Relaxed structures: MoTe2

The amount of Bi in MoTe2 was varied, by putting it in place of one Te atom (site 2 of 4) in cells of 24 and 12 atoms. In each cell the atoms and the lattice relaxed.

Bi substituting for Te (site 2 of 4) in MoTe2 (P21/m), 6.25% Bi, relaxed in r2SCAN+D3(BJ) (VASP):
24
Lattice="0 -6.9953 0 6.3404 -3.4976 0.293 0.0682 -3.4976 13.7262" pbc="T T T"
Mo 1.133 -6.121 0.147
Mo 1.139 -2.623 0.139
Te 3.578 -6.121 1.574
Te 3.583 -2.623 1.567
Te 0.417 -4.37 2.065
Te 0.417 -0.877 2.065
Te 3.77 -7.868 4.999
Te 3.77 -4.374 4.999
Te 0.559 -6.121 5.487
Te 0.559 -2.623 5.488
Mo 4.338 -9.618 6.97
Mo 4.342 -6.121 6.978
Mo 2.054 -7.871 7.087
Mo 2.054 -4.371 7.087
Te 5.837 -11.367 8.561
Te 5.837 -7.87 8.561
Te 2.632 -9.618 9.062
Te 2.628 -6.121 9.061
Bi 6.005 -13.116 11.772
Te 6.008 -9.618 11.936
Te 2.849 -11.361 12.447
Te 2.849 -7.875 12.447
Mo 5.273 -11.365 13.864
Mo 5.273 -7.872 13.864

Bi substituting for Te (site 2 of 4) in MoTe2 (P21/m), 6.25% Bi, relaxed in rev-vdW-DF2 (VASP):
24
Lattice="0 -6.9971 0 6.3466 -3.4985 0.2966 0.0771 -3.4985 13.7047" pbc="T T T"
Mo 1.129 -6.122 0.16
Mo 1.138 -2.624 0.15
Te 3.581 -6.122 1.589
Te 3.586 -2.624 1.583
Te 0.411 -4.37 2.095
Te 0.411 -0.877 2.095
Te 3.772 -7.87 4.961
Te 3.772 -4.375 4.961
Te 0.564 -6.122 5.464
Te 0.564 -2.624 5.465
Mo 4.343 -9.621 6.951
Mo 4.348 -6.122 6.96
Mo 2.061 -7.873 7.075
Mo 2.061 -4.372 7.075
Te 5.846 -11.37 8.555
Te 5.846 -7.872 8.555
Te 2.643 -9.621 9.07
Te 2.639 -6.122 9.068
Bi 6.026 -13.12 11.736
Te 6.031 -9.621 11.904
Te 2.863 -11.364 12.424
Te 2.863 -7.878 12.424
Mo 5.293 -11.37 13.849
Mo 5.293 -7.872 13.849

Bi substituting for Te (site 2 of 4) in MoTe2 (P21/m), 6.25% Bi, relaxed in LDA (CP2K):
24
Lattice="0 -6.9623 0 6.2822 -3.4812 0.2811 0.0513 -3.4812 13.5185" pbc="T T T"
Mo 1.12 -2.611 0.144
Mo 1.111 -6.092 0.152
Te 3.547 -6.092 1.557
Te 3.55 -2.611 1.553
Te 0.414 -4.349 2.077
Te 0.414 -0.873 2.077
Te 3.727 -7.831 4.876
Te 3.727 -4.353 4.876
Te 0.547 -6.092 5.392
Te 0.547 -2.611 5.391
Mo 4.285 -9.573 6.852
Mo 4.29 -6.092 6.859
Mo 2.034 -7.836 6.978
Mo 2.034 -4.348 6.978
Te 5.778 -11.314 8.431
Te 5.778 -7.833 8.431
Te 2.601 -9.573 8.959
Te 2.599 -6.092 8.956
Bi 5.928 -13.054 11.564
Te 5.931 -9.573 11.716
Te 2.802 -11.309 12.244
Te 2.802 -7.838 12.244
Mo 5.218 -11.318 13.645
Mo 5.218 -7.829 13.645

Bi substituting for Te (site 2 of 4) in MoTe2 (P21/m), 12.5% Bi, relaxed in r2SCAN+D3(BJ) (VASP):
12
Lattice="0 -3.4987 0 -6.3429 0 -0.0096 0.5314 0 -13.6763" pbc="T T T"
Mo -4.714 -2.624 -13.577
Te -2.192 -2.624 -12.288
Te -5.365 -0.875 -11.63
Te -2.365 -0.875 -8.862
Te -5.579 -2.624 -8.236
Mo -1.734 -2.624 -6.907
Mo -4.013 -0.875 -6.716
Te -0.158 -0.875 -5.405
Te -3.374 -2.624 -4.762
Bi -0.515 -2.624 -2.237
Te -3.675 -0.875 -1.381
Mo -1.185 -0.875 -0.113

Bi substituting for Te (site 2 of 4) in MoTe2 (P21/m), 12.5% Bi, relaxed in rev-vdW-DF2 (VASP):
12
Lattice="0 -3.4885 0 -6.3536 0 0.0114 0.5774 0 -13.7088" pbc="T T T"
Mo -4.675 -2.616 -13.574
Te -2.14 -2.616 -12.282
Te -5.328 -0.872 -11.604
Te -2.364 -0.872 -8.904
Te -5.579 -2.616 -8.254
Mo -1.721 -2.616 -6.929
Mo -4 -0.872 -6.729
Te -0.133 -0.872 -5.421
Te -3.35 -2.616 -4.754
Bi -0.508 -2.616 -2.253
Te -3.682 -0.872 -1.381
Mo -1.177 -0.872 -0.099

Bi substituting for Te (site 2 of 4) in MoTe2 (P21/m), 12.5% Bi, relaxed in LDA (CP2K):
12
Lattice="0 -3.473 0 -6.287 0 0.0084 0.5653 0 -13.5161" pbc="T T T"
Mo -4.637 -2.605 -13.394
Te -2.126 -2.605 -12.119
Te -5.27 -0.868 -11.436
Te -2.337 -0.868 -8.791
Te -5.52 -2.605 -8.137
Mo -1.71 -2.605 -6.83
Mo -3.957 -0.868 -6.628
Te -0.138 -0.868 -5.336
Te -3.322 -2.605 -4.667
Bi -0.511 -2.605 -2.226
Te -3.643 -0.868 -1.374
Mo -1.159 -0.868 -0.108
